Relaxed structures: Ni3In

In Ni3In, one Ni atom in 18 was replaced by Pd, Pt or Au. All runs used one cell of 24 atoms, in which the atoms and the lattice relaxed.

Ni3In (P63/mmc), spin-polarized, relaxed in HISS (doubtful):
{"group": "P6_3/mmc", "cell": {"a": 5.445, "c": 4.308}, "sites": [["In", "2c", "1/3", "2/3", 0.25], ["Ni", "6h", 0.1669, 0.3337, 0.75]]}

Pd substituting for Ni in Ni3In (P63/mmc), 1 in 18, spin-polarized, relaxed in r2SCAN:
24
Lattice="2.6616 -4.5973 -4.2073 -5.3245 0 -4.2081 2.6616 4.5973 -4.2073" pbc="T T T"
Ni 0.005 -1.437 -9.481
Ni -1.23 0.72 -9.463
Ni 1.227 0.701 -9.477
Ni -2.663 -3.151 -7.364
In -0.003 -3.094 -7.413
Ni -1.258 -0.702 -7.402
Ni 1.255 -0.708 -7.407
Ni 4.089 -0.716 -7.367
Ni 0.006 1.438 -7.367
In -2.663 1.532 -7.364
Ni -1.429 3.881 -7.359
In 2.663 1.503 -7.313
Pd -0.001 -1.511 -5.259
In 2.692 -1.519 -5.27
Ni -4.096 0.72 -5.264
Ni -1.258 0.752 -5.274
In -0.001 3.066 -5.259
Ni 1.433 -3.896 -5.25
In -2.693 -1.519 -5.249
Ni 1.257 0.752 -5.245
Ni 2.655 3.16 -5.246
Ni -0.007 1.438 -3.152
Ni -1.256 -0.708 -3.112
Ni 1.257 -0.702 -3.117

Pd substituting for Ni in Ni3In (P63/mmc), 1 in 18, spin-polarized, relaxed in PBEsol:
24
Lattice="2.6501 -4.5752 -4.1912 -5.2994 0 -4.1907 2.6501 4.5752 -4.1912" pbc="T T T"
Ni 0.008 -1.435 -9.44
Ni -1.228 0.718 -9.423
Ni 1.23 0.704 -9.436
In -0.004 -3.08 -7.382
Ni -1.258 -0.704 -7.367
Ni 1.255 -0.71 -7.372
Ni -2.649 -3.131 -7.334
Ni 4.067 -0.715 -7.338
Ni 0.007 1.434 -7.334
In -2.649 1.527 -7.334
In 2.655 1.495 -7.287
Ni -1.416 3.86 -7.33
Ni -1.256 0.75 -5.252
Ni 1.421 -3.871 -5.233
In -2.683 -1.515 -5.228
Pd 0 -1.497 -5.239
In 2.684 -1.515 -5.25
Ni -4.071 0.718 -5.246
Ni 1.257 0.75 -5.225
In 0 3.056 -5.239
Ni 2.642 3.14 -5.229
Ni -1.254 -0.71 -3.105
Ni 1.259 -0.704 -3.11
Ni -0.006 1.434 -3.143

Pd substituting for Ni in Ni3In (P63/mmc), 1 in 18, spin-polarized, relaxed in HISS (doubtful):
24
Lattice="2.764 -4.7572 -4.3838 -5.4433 0 -4.3302 2.764 4.7572 -4.3838" pbc="T T T"
Ni 0.035 -1.526 -9.794
Ni 1.217 0.671 -9.825
Ni -1.334 0.82 -9.757
Ni 1.316 -0.763 -7.721
Ni -1.275 -0.709 -7.657
Ni 4.227 -0.717 -7.665
In 2.779 1.546 -7.665
Ni -2.686 -3.198 -7.622
In 0.056 -3.211 -7.634
Ni 0.054 1.458 -7.642
In -2.686 1.645 -7.622
Ni -1.392 4.04 -7.633
Ni 1.617 -4.086 -5.474
Pd 0.035 -1.616 -5.457
In 2.734 -1.56 -5.505
Ni -4.038 0.82 -5.488
Ni -1.304 0.786 -5.453
Ni 1.374 0.786 -5.462
In 0.035 3.158 -5.457
Ni 2.799 3.231 -5.505
In -2.664 -1.56 -5.41
Ni 1.345 -0.709 -3.258
Ni 0.016 1.458 -3.273
Ni -1.246 -0.763 -3.194

Pt substituting for Ni in Ni3In (P63/mmc), 1 in 18, spin-polarized, relaxed in r2SCAN:
24
Lattice="2.6668 -4.5944 -4.2122 -5.3349 0 -4.213 2.6668 4.5944 -4.2122" pbc="T T T"
Ni 0.019 -1.43 -9.493
Ni -1.224 0.713 -9.466
Ni 1.243 0.717 -9.481
Ni -2.668 -3.159 -7.372
In -0.006 -3.103 -7.44
Ni -1.253 -0.706 -7.403
Ni 1.255 -0.713 -7.408
Ni 4.098 -0.719 -7.376
Ni 0.004 1.441 -7.377
In -2.668 1.528 -7.372
Ni -1.433 3.876 -7.368
In 2.672 1.491 -7.304
Ni 1.423 -3.878 -5.263
In -2.72 -1.521 -5.261
Pt -0.001 -1.495 -5.266
In 2.719 -1.521 -5.27
Ni -4.112 0.713 -5.278
Ni -1.259 0.754 -5.284
In -0.001 3.07 -5.266
Ni 2.646 3.165 -5.251
Ni 1.258 0.754 -5.248
Ni -0.005 1.441 -3.154
Ni -1.256 -0.713 -3.123
Ni 1.252 -0.706 -3.128

Pt substituting for Ni in Ni3In (P63/mmc), 1 in 18, spin-polarized, relaxed in PBEsol:
24
Lattice="2.6563 -4.5723 -4.1948 -5.3118 0 -4.1943 2.6563 4.5723 -4.1948" pbc="T T T"
Ni 0.022 -1.426 -9.451
Ni -1.222 0.712 -9.424
Ni 1.247 0.72 -9.44
In -0.006 -3.09 -7.406
Ni -1.254 -0.71 -7.367
Ni 1.254 -0.716 -7.373
Ni -2.656 -3.14 -7.34
Ni 4.078 -0.719 -7.345
Ni 0.006 1.439 -7.343
In -2.656 1.52 -7.34
In 2.663 1.482 -7.275
Ni -1.421 3.853 -7.336
Ni -4.089 0.712 -5.257
Ni -1.258 0.754 -5.26
Ni 1.41 -3.853 -5.242
In -2.71 -1.516 -5.237
Pt 0 -1.479 -5.243
In 2.711 -1.516 -5.25
Ni 1.258 0.754 -5.226
In 0 3.059 -5.243
Ni 2.635 3.146 -5.23
Ni -1.254 -0.716 -3.113
Ni 1.255 -0.71 -3.119
Ni -0.005 1.439 -3.143

Pt substituting for Ni in Ni3In (P63/mmc), 1 in 18, spin-polarized, relaxed in HSE06 (doubtful):
24
Lattice="2.7011 -4.7046 -4.3318 -5.3973 0 -4.3287 2.7011 4.7046 -4.3318" pbc="T T T"
Ni 0.005 -1.458 -9.733
Ni 1.191 0.688 -9.747
Ni -1.33 0.779 -9.699
Ni -2.697 -3.175 -7.578
In -0.011 -3.188 -7.625
Ni -1.338 -0.757 -7.63
Ni 1.223 -0.71 -7.606
Ni 4.127 -0.726 -7.604
Ni -0.005 1.517 -7.592
In -2.697 1.631 -7.578
Ni -1.422 3.979 -7.555
In 2.717 1.516 -7.534
Ni -4.063 0.779 -5.457
Ni 1.514 -4.016 -5.412
In -2.724 -1.556 -5.38
Pt 0.002 -1.637 -5.413
In 2.728 -1.556 -5.447
Ni -1.272 0.732 -5.427
Ni 1.276 0.732 -5.4
In 0.002 3.126 -5.413
Ni 2.701 3.247 -5.426
Ni 1.342 -0.757 -3.197
Ni -1.219 -0.71 -3.221
Ni 0.009 1.517 -3.235

Pt substituting for Ni in Ni3In (P63/mmc), 1 in 18, spin-polarized, relaxed in HISS (doubtful):
24
Lattice="2.7471 -4.776 -4.3658 -5.4416 0 -4.3325 2.7471 4.776 -4.3658" pbc="T T T"
Ni 0.027 -1.533 -9.779
Ni 1.2 0.676 -9.797
Ni -1.351 0.805 -9.742
Ni 1.264 -0.747 -7.673
Ni 0.017 1.555 -7.652
Ni -2.699 -3.234 -7.61
In 0.053 -3.231 -7.638
Ni -1.288 -0.704 -7.63
Ni 4.194 -0.723 -7.641
In 2.738 1.545 -7.614
In -2.699 1.647 -7.61
Ni -1.403 4.053 -7.612
Ni 1.591 -4.1 -5.456
In 2.726 -1.576 -5.474
Ni -4.047 0.805 -5.478
Ni 2.764 3.243 -5.474
Pt 0.022 -1.658 -5.443
In -2.682 -1.576 -5.413
Ni -1.27 0.751 -5.449
Ni 1.314 0.751 -5.438
In 0.022 3.145 -5.443
Ni 1.331 -0.704 -3.257
Ni -1.22 -0.747 -3.214
Ni 0.027 1.555 -3.235

Au substituting for Ni in Ni3In (P63/mmc), 1 in 18, spin-polarized, relaxed in r2SCAN:
24
Lattice="2.6801 -4.5854 -4.2239 -5.3607 0 -4.2243 2.6801 4.5854 -4.2239" pbc="T T T"
Ni 0.024 -1.429 -9.525
Ni -1.22 0.718 -9.498
Ni 1.24 0.719 -9.517
In -0.003 -3.112 -7.473
Ni -2.681 -3.147 -7.392
Ni -1.275 -0.715 -7.439
Ni 1.273 -0.721 -7.448
Ni 4.126 -0.72 -7.401
Ni 0.007 1.427 -7.398
In -2.681 1.515 -7.392
Ni -1.446 3.866 -7.383
In 2.682 1.473 -7.311
Ni 1.44 -3.867 -5.267
In -2.754 -1.51 -5.263
Au 0 -1.473 -5.28
In 2.754 -1.51 -5.297
Ni -4.141 0.718 -5.286
Ni -1.276 0.776 -5.303
Ni 1.276 0.776 -5.257
In 0 3.069 -5.28
Ni 2.656 3.156 -5.259
Ni -0.007 1.427 -3.163
Ni -1.274 -0.721 -3.112
Ni 1.275 -0.715 -3.121

Au substituting for Ni in Ni3In (P63/mmc), 1 in 18, spin-polarized, relaxed in PBEsol:
24
Lattice="2.6679 -4.5641 -4.2079 -5.3342 0 -4.2069 2.6679 4.5641 -4.2079" pbc="T T T"
Ni 0.026 -1.427 -9.48
Ni -1.22 0.715 -9.453
Ni 1.243 0.722 -9.472
Ni -2.666 -3.124 -7.363
In -0.008 -3.1 -7.441
Ni -1.277 -0.716 -7.4
Ni 1.272 -0.723 -7.411
Ni 4.102 -0.718 -7.373
Ni 0.009 1.423 -7.361
In -2.666 1.516 -7.363
Ni -1.433 3.846 -7.354
In 2.677 1.464 -7.286
Ni 1.426 -3.842 -5.255
Au 0.001 -1.465 -5.26
In 2.745 -1.508 -5.279
Ni -4.113 0.715 -5.273
Ni -1.274 0.773 -5.281
In 0.001 3.061 -5.26
In -2.744 -1.508 -5.24
Ni 1.275 0.773 -5.238
Ni 2.643 3.137 -5.247
Ni -0.008 1.423 -3.158
Ni -1.27 -0.723 -3.108
Ni 1.278 -0.716 -3.119

Au substituting for Ni in Ni3In (P63/mmc), 1 in 18, spin-polarized, relaxed in HSE06 (doubtful):
24
Lattice="2.7138 -4.6751 -4.329 -5.4255 0 -4.3276 2.7138 4.6751 -4.329" pbc="T T T"
Ni 0.021 -1.491 -9.77
Ni 1.2 0.729 -9.75
Ni -1.271 0.761 -9.755
In 0.024 -3.157 -7.628
Ni -2.712 -3.108 -7.575
Ni -1.282 -0.766 -7.628
Ni 1.309 -0.746 -7.628
Ni 4.199 -0.743 -7.589
In -2.712 1.504 -7.575
Ni -0.004 1.462 -7.568
Ni -1.483 3.932 -7.562
In 2.691 1.518 -7.523
Ni 1.516 -3.946 -5.4
In -2.776 -1.526 -5.392
Au 0.001 -1.51 -5.411
In 2.778 -1.526 -5.429
Ni -4.152 0.761 -5.394
Ni -1.299 0.787 -5.418
Ni 1.301 0.787 -5.403
In 0.001 3.146 -5.411
Ni 2.694 3.184 -5.38
Ni 0.006 1.462 -3.254
Ni 1.283 -0.766 -3.194
Ni -1.307 -0.746 -3.194

Au substituting for Ni in Ni3In (P63/mmc), 1 in 18, spin-polarized, relaxed in HISS (doubtful):
24
Lattice="2.8918 -4.4672 -4.4407 -5.8047 0 -4.4542 2.8918 4.4672 -4.4407" pbc="T T T"
Ni -0.045 -1.375 -10.011
Ni -1.34 0.854 -9.996
Ni 1.187 0.805 -9.935
Ni -1.323 -0.871 -7.899
Ni 1.278 -0.858 -7.884
In 0.019 -3.202 -7.763
Ni -2.911 -3.072 -7.784
Ni 4.505 -0.847 -7.776
In -2.911 1.275 -7.784
Ni -0.046 1.337 -7.785
In 2.855 1.265 -7.791
Ni -1.631 3.62 -7.777
Ni 1.687 -3.662 -5.619
Au -0.009 -1.362 -5.557
In -2.911 -1.299 -5.569
Ni -4.482 0.854 -5.571
Ni -1.346 0.953 -5.554
Ni 1.328 0.953 -5.559
In -0.009 3.231 -5.557
In 2.893 -1.299 -5.544
Ni 2.919 3.092 -5.543
Ni 0.029 1.337 -3.328
Ni -1.295 -0.858 -3.229
Ni 1.306 -0.871 -3.214
